Relaxed structures: Na3Cl2I

Films of Na3Cl2I were cut with (10-10) or (11-20) faces. Each has the bulk's composition, and bare surfaces. Indices refer to the conventional cell of the ordered crystal (P-3m1). The in-plane lattice was held at the bulk's, and all atoms relaxed.

The (10-10) surface of Na3Cl2I (P-3m1), 11.0 Å film, relaxed in PBE (GPAW):
18
Lattice="4.2275 0 0 0 10.346 0 0 0 22.7634" pbc="T T F"
Na 0 2.044 6.836
Cl 0 6.427 6.808
I 2.114 0.051 7.244
Na 2.114 5.418 7.977
Na 0 8.305 8.74
Cl 0 3.511 9.028
Na 2.114 1.935 10.137
Cl 2.114 6.846 10.3
I 0 0 11.382
Na 0 5.173 11.382
Cl 2.114 3.5 12.464
Na 2.114 8.411 12.626
Cl 0 6.835 13.736
Na 0 2.041 14.023
Na 2.114 4.928 14.787
I 2.114 10.295 15.519
Na 0 8.303 15.928
Cl 0 3.919 15.956

The (11-20) surface of Na3Cl2I (P-3m1), 8.5 Å film, relaxed in PBE (GPAW):
24
Lattice="10.346 0 0 0 7.3222 0 0 0 19.3415" pbc="T T F"
I 0 3.661 6.024
Na 8.276 1.043 6.679
Cl 3.642 1.286 6.678
Cl 6.704 6.036 6.678
Na 2.07 6.279 6.679
Na 5.173 3.661 6.902
Na 1.889 2.565 8.33
Na 8.457 4.757 8.33
I 0 0 8.63
Na 5.173 0 8.58
Cl 6.85 2.402 8.614
Cl 3.496 4.92 8.614
Cl 3.496 1.259 10.728
I 0 3.661 10.712
Cl 6.85 6.064 10.728
Na 5.173 3.661 10.762
Na 8.457 1.096 11.011
Na 1.889 6.226 11.011
Na 5.173 0 12.44
Cl 6.704 2.375 12.663
Na 2.07 2.618 12.663
Na 8.276 4.704 12.663
Cl 3.642 4.948 12.663
I 0 0 13.318
